Relaxed structures: CrMnO4

Hydrostatic pressure was applied to CrMnO4. The atoms and the lattice relaxed at each pressure.

CrMnO4 (Cmmm), at 5 GPa, spin-polarized, relaxed in PBEsol (VASP):
{"group": "Cmmm", "cell": {"a": 6.163, "b": 6.167, "c": 2.838}, "sites": [["Cr", "2c", 0, 0.5, 0.5], ["Mn", "2a", 0, 0, 0], ["O", "4g", 0.197, 0.5, 0], ["O", "4j", 0, 0.1964, 0.5]]}

CrMnO4 (Cmmm), at 10 GPa, spin-polarized, relaxed in PBEsol (VASP):
{"group": "Cmmm", "cell": {"a": 6.124, "b": 6.127, "c": 2.825}, "sites": [["Cr", "2c", 0, 0.5, 0.5], ["Mn", "2a", 0, 0, 0], ["O", "4g", 0.1975, 0.5, 0], ["O", "4j", 0, 0.1967, 0.5]]}

CrMnO4 (Cmmm), at 15 GPa, spin-polarized, relaxed in PBEsol (VASP):
{"group": "Cmmm", "cell": {"a": 6.089, "b": 6.09, "c": 2.812}, "sites": [["Cr", "2c", 0, 0.5, 0.5], ["Mn", "2a", 0, 0, 0], ["O", "4g", 0.1978, 0.5, 0], ["O", "4j", 0, 0.197, 0.5]]}
